Relaxed structures: Ga2Al2GeO8

One point defect at a time was put into Ga2Al2GeO8: Al vacancy (4-fold site); Al vacancy (6-fold site). The perfect cell has 26 atoms. Its lattice was held, and the atoms relaxed.

A neutral Al vacancy (4-fold site) in Ga2Al2GeO8 (Cm), 26-atom cell, spin-polarized, relaxed in PBE (VASP):
25
Lattice="-5.99 0 0 -1.4975 6.0792 -0.0026 1.4975 0.7031 -7.7006" pbc="T T T"
O 0.013 1.834 -7.201
O -2.997 1.832 -7.131
O -5.982 5.974 -6.059
O -2.982 6.08 -6.054
Al -2.987 2.573 -5.514
O -4.303 3.704 -5.292
O -1.706 3.744 -5.262
Ga -4.49 5.538 -4.912
Ga -1.488 5.611 -4.919
O -3 1.427 -4.132
O 0.004 1.342 -4.012
O -5.972 5.413 -3.512
O -3.017 5.449 -3.488
Al -4.48 1.209 -2.831
Al -1.515 1.207 -2.828
O -4.49 3.018 -2.363
O -1.505 3.022 -2.37
Ga -5.991 4.046 -2.217
Ga -2.998 4.062 -2.211
O -2.998 0.846 -1.718
O -0.016 0.834 -1.696
O -3.003 4.937 -0.575
O -5.982 4.969 -0.587
Ge -2.988 0.05 -0.055
Ge -0.001 0.008 -0.016

A neutral Al vacancy (6-fold site) in Ga2Al2GeO8 (Cm), 26-atom cell, spin-polarized, relaxed in PBE (VASP):
25
Lattice="-5.99 0 0 -1.4975 6.0792 -0.0026 1.4975 0.7031 -7.7006" pbc="T T T"
Ge -4.475 0.794 -7.645
Ge -1.515 0.754 -7.642
O -2.976 1.92 -7.141
O -0.015 1.862 -7.036
O -2.998 5.865 -6.093
O -5.972 6.037 -6.029
Al -2.957 2.739 -5.542
Al -0.01 2.735 -5.479
O -1.487 3.686 -5.433
O -4.474 3.583 -5.338
Ga -4.498 5.565 -4.865
Ga -1.477 5.594 -4.871
O -2.743 1.469 -4.282
O -0.23 1.461 -4.235
O -5.985 5.241 -3.642
O -2.994 5.365 -3.542
Al -1.504 1.269 -2.885
O -1.506 3.047 -2.321
O -4.532 3.015 -2.187
Ga -3.044 4.029 -2.204
Ga -5.984 4.11 -2.17
O -2.776 0.677 -1.664
O -0.233 0.708 -1.657
O -2.977 5.005 -0.562
O -6.018 5.063 -0.559
